Relaxed structures: InGa5AlSb7

Biaxial strain was applied to InGa5AlSb7 in the (10-10) plane. Positive strain is tensile. Indices refer to the conventional cell of the ordered crystal (R3m). The atoms and the rest of the lattice relaxed, so that the only stress is the imposed one.

InGa5AlSb7 (R3m), +0.8% biaxial strain in the (10-10) plane, relaxed in PBE (VASP):
{"group": "Cm", "cell": {"a": 7.651, "b": 4.474, "c": 25.723, "beta": 95.9}, "sites": [["Al", "2a", 0.0738, 0.5, 0.7197], ["Ga", "2a", 0.0007, 0, 0.0011], ["Ga", "2a", 0.1415, 0, 0.423], ["Ga", "2a", 0.2142, 0.5, 0.1418], ["Ga", "2a", 0.2873, 0, 0.8605], ["Ga", "2a", 0.4278, 0, 0.2824], ["In", "2a", 0.3577, 0.5, 0.5701], ["Sb", "2a", 0.0374, 0.5, 0.614], ["Sb", "2a", 0.1052, 0, 0.3172], ["Sb", "2a", 0.1781, 0.5, 0.0359], ["Sb", "2a", 0.251, 0, 0.7544], ["Sb", "2a", 0.3188, 0.5, 0.4579], ["Sb", "2a", 0.3916, 0, 0.1766], ["Sb", "2a", 0.4647, 0.5, 0.8953]]}

InGa5AlSb7 (R3m), +1.6% biaxial strain in the (10-10) plane, relaxed in PBE (VASP):
{"group": "Cm", "cell": {"a": 7.617, "b": 4.51, "c": 25.933, "beta": 96.03}, "sites": [["Al", "2a", 0.074, 0.5, 0.7195], ["Ga", "2a", 0.0011, 0, 0.001], ["Ga", "2a", 0.1418, 0, 0.423], ["Ga", "2a", 0.2146, 0.5, 0.1417], ["Ga", "2a", 0.2875, 0, 0.8604], ["Ga", "2a", 0.4282, 0, 0.2823], ["In", "2a", 0.3585, 0.5, 0.5701], ["Sb", "2a", 0.037, 0.5, 0.6141], ["Sb", "2a", 0.1049, 0, 0.3174], ["Sb", "2a", 0.1778, 0.5, 0.036], ["Sb", "2a", 0.2505, 0, 0.7545], ["Sb", "2a", 0.3185, 0.5, 0.458], ["Sb", "2a", 0.3913, 0, 0.1767], ["Sb", "2a", 0.4642, 0.5, 0.8954]]}

InGa5AlSb7 (R3m), +2.4% biaxial strain in the (10-10) plane, relaxed in PBE (VASP):
{"group": "Cm", "cell": {"a": 7.581, "b": 4.546, "c": 26.142, "beta": 96.14}, "sites": [["Al", "2a", 0.0744, 0.5, 0.7194], ["Ga", "2a", 0.0014, 0, 0.0009], ["Ga", "2a", 0.1423, 0, 0.4228], ["Ga", "2a", 0.2151, 0.5, 0.1416], ["Ga", "2a", 0.2877, 0, 0.8603], ["Ga", "2a", 0.4287, 0, 0.2822], ["In", "2a", 0.3594, 0.5, 0.57], ["Sb", "2a", 0.0365, 0.5, 0.6142], ["Sb", "2a", 0.1045, 0, 0.3175], ["Sb", "2a", 0.1773, 0.5, 0.0361], ["Sb", "2a", 0.2499, 0, 0.7546], ["Sb", "2a", 0.3181, 0.5, 0.4581], ["Sb", "2a", 0.391, 0, 0.1768], ["Sb", "2a", 0.4636, 0.5, 0.8955]]}

InGa5AlSb7 (R3m), +2.4% biaxial strain in the (10-10) plane, other dimensions held, relaxed in PBE (VASP):
{"group": "Cm", "cell": {"a": 7.689, "b": 4.546, "c": 26.119, "beta": 95.63}, "sites": [["Al", "2a", 0.4254, 0, 0.2806], ["Ga", "2a", 0.0719, 0.5, 0.7176], ["Ga", "2a", 0.2122, 0.5, 0.1398], ["Ga", "2a", 0.2855, 0, 0.8583], ["Ga", "2a", 0.3583, 0.5, 0.5769], ["Ga", "2a", 0.4988, 0.5, 0.999], ["In", "2a", 0.1413, 0, 0.4297], ["Sb", "2a", 0.0357, 0, 0.1047], ["Sb", "2a", 0.109, 0.5, 0.8233], ["Sb", "2a", 0.1818, 0, 0.5418], ["Sb", "2a", 0.2492, 0.5, 0.2457], ["Sb", "2a", 0.3222, 0, 0.964], ["Sb", "2a", 0.3954, 0.5, 0.6825], ["Sb", "2a", 0.4633, 0, 0.386]]}
